Relaxed structures: Ag2Cu5

Films of Ag2Cu5 were cut with (001) or (101) faces. Each has the bulk's composition, and bare surfaces. The in-plane lattice was held at the bulk's, and all atoms relaxed.

The (001) surface of Ag2Cu5 (I4/mmm), 11.9 Å film, relaxed in r2SCAN:
7
Lattice="2.7853 0 0 0 2.7853 0 0 0 22.7296" pbc="T T F"
Ag 0 0 6.561
Cu 1.393 1.393 8.379
Cu 0 0 9.884
Cu 1.393 1.393 11.365
Cu 0 0 12.846
Cu 1.393 1.393 14.351
Ag 0 0 16.169

The (001) surface of Ag2Cu5 (I4/mmm), 11.9 Å film, relaxed in PBEsol:
7
Lattice="2.7552 0 0 0 2.7552 0 0 0 22.7296" pbc="T T F"
Ag 0 0 6.523
Cu 1.378 1.378 8.333
Cu 0 0 9.86
Cu 1.378 1.378 11.365
Cu 0 0 12.87
Cu 1.378 1.378 14.396
Ag 0 0 16.207

The (101) surface of Ag2Cu5 (I4/mmm), 8.2 Å film, relaxed in r2SCAN:
21
Lattice="2.7853 0 0 -1.3926 11.938 0 0 0 20.8631" pbc="T T F"
Cu 1.393 1.394 6.733
Ag 1.393 4.461 6.799
Cu 1.393 8.752 7.482
Cu 1.393 11.541 7.689
Cu 0 2.704 8.186
Ag 0 6.613 8.224
Cu 0 9.991 8.964
Cu 1.393 0.999 9.273
Ag 1.393 4.408 9.659
Cu 1.393 8.236 10.04
Cu 1.393 11.304 10.432
Cu 0 2.434 10.823
Ag 0 6.263 11.204
Cu 0 9.672 11.59
Cu 1.393 0.679 11.899
Ag 1.393 4.058 12.639
Cu 1.393 7.966 12.677
Cu 1.393 11.068 13.175
Cu 0 1.919 13.381
Ag 0 6.21 14.065
Cu 0 9.277 14.13

The (101) surface of Ag2Cu5 (I4/mmm), 8.2 Å film, relaxed in PBEsol:
21
Lattice="2.7552 0 0 -1.3776 11.9594 0 0 0 20.8631" pbc="T T F"
Cu 1.378 1.377 6.779
Ag 1.378 4.493 6.838
Cu 1.378 8.732 7.504
Cu 1.378 11.534 7.729
Cu 0 2.734 8.201
Ag 0 6.607 8.253
Cu 0 9.973 8.993
Cu 1.378 1.018 9.286
Ag 1.378 4.436 9.657
Cu 1.378 8.205 10.045
Cu 1.378 11.325 10.432
Cu 0 2.484 10.818
Ag 0 6.254 11.207
Cu 0 9.672 11.577
Cu 1.378 0.717 11.87
Ag 1.378 4.083 12.61
Cu 1.378 7.956 12.662
Cu 1.378 11.115 13.134
Cu 0 1.958 13.359
Ag 0 6.197 14.025
Cu 0 9.313 14.084
